Relaxed structures: Sr4Pt2Au

The amount of Ga in Sr4Pt2Au was varied, by putting it in place of one Pt atom in cells of 28 and 14 atoms. In each cell the atoms and the lattice relaxed.

Sr4Pt2Au (R-3m), relaxed in PBEsol (VASP):
{"group": "R-3m", "cell": {"a": 5.176, "c": 25.387}, "sites": [["Au", "3a", 0, 0, 0], ["Pt", "6c", 0, 0, 0.2499], ["Sr", "6c", 0, 0, 0.1257], ["Sr", "6c", 0, 0, 0.3761]]}

Ga substituting for Pt in Sr4Pt2Au (R-3m), 12.5% Ga, relaxed in r2SCAN (VASP):
{"group": "R3m", "cell": {"a": 10.525, "c": 25.929}, "sites": [["Au", "3a", 0, 0, 0.5006], ["Au", "9b", 0.0029, 0.5015, 0.4992], ["Ga", "3a", 0, 0, 0.7476], ["Pt", "3a", 0, 0, 0.2531], ["Pt", "9b", 0.0001, 0.5, 0.2512], ["Pt", "9b", 0.1669, 0.3338, 0.0822], ["Sr", "3a", 0, 0, 0.1274], ["Sr", "3a", 0, 0, 0.3749], ["Sr", "3a", 0, 0, 0.6238], ["Sr", "3a", 0, 0, 0.8782], ["Sr", "9b", 0.0018, 0.5009, 0.8757], ["Sr", "9b", 0.0042, 0.5021, 0.1249], ["Sr", "9b", 0.1684, 0.3368, 0.958], ["Sr", "9b", 0.1719, 0.3438, 0.7071]]}

Ga substituting for Pt in Sr4Pt2Au (R-3m), 12.5% Ga, relaxed in PBEsol (VASP):
{"group": "R3m", "cell": {"a": 10.398, "c": 25.538}, "sites": [["Au", "3a", 0, 0, 0.4992], ["Au", "9b", 0.1689, 0.3378, 0.8344], ["Ga", "3a", 0, 0, 0.2511], ["Pt", "3a", 0, 0, 0.7478], ["Pt", "9b", 0.1667, 0.3334, 0.5837], ["Pt", "9b", 0.1669, 0.3337, 0.0829], ["Sr", "3a", 0, 0, 0.1209], ["Sr", "3a", 0, 0, 0.3762], ["Sr", "3a", 0, 0, 0.625], ["Sr", "3a", 0, 0, 0.8727], ["Sr", "9b", 0.0042, 0.5021, 0.3754], ["Sr", "9b", 0.0114, 0.5057, 0.6265], ["Sr", "9b", 0.1676, 0.3352, 0.4576], ["Sr", "9b", 0.1692, 0.3383, 0.2085]]}

Ga substituting for Pt in Sr4Pt2Au (R-3m), 25% Ga, relaxed in r2SCAN (VASP):
14
Lattice="-2.6495 -4.589 0 5.299 0 0 -2.6495 -1.5297 17.2833" pbc="T T T"
Sr 2.649 -1.53 1.216
Pt 0 -3.059 2.32
Sr -2.649 -4.589 3.262
Sr 0 -3.059 5.392
Pt -2.649 -4.589 6.463
Sr 2.649 -1.53 7.498
Au 0 -3.059 8.585
Sr -2.649 -4.589 9.66
Pt 2.649 -1.53 10.753
Sr 0 -3.059 11.777
Sr 2.649 -1.53 13.974
Ga 0 -3.059 15.11
Sr -2.649 -4.589 16.375
Au 2.649 -1.53 17.24

Ga substituting for Pt in Sr4Pt2Au (R-3m), 25% Ga, relaxed in PBEsol (VASP):
14
Lattice="-2.6163 -4.5316 0 5.2327 0 0 -2.6163 -1.5105 17.0472" pbc="T T T"
Sr 2.616 -1.511 1.22
Pt 0 -3.021 2.27
Sr -2.616 -4.532 3.221
Sr 0 -3.021 5.317
Pt -2.616 -4.532 6.396
Sr 2.616 -1.511 7.395
Au 0 -3.021 8.464
Sr -2.616 -4.532 9.537
Pt 2.616 -1.511 10.589
Sr 0 -3.021 11.609
Sr 2.616 -1.511 13.763
Ga 0 -3.021 14.928
Sr -2.616 -4.532 16.16
Au 2.616 -1.511 16.986
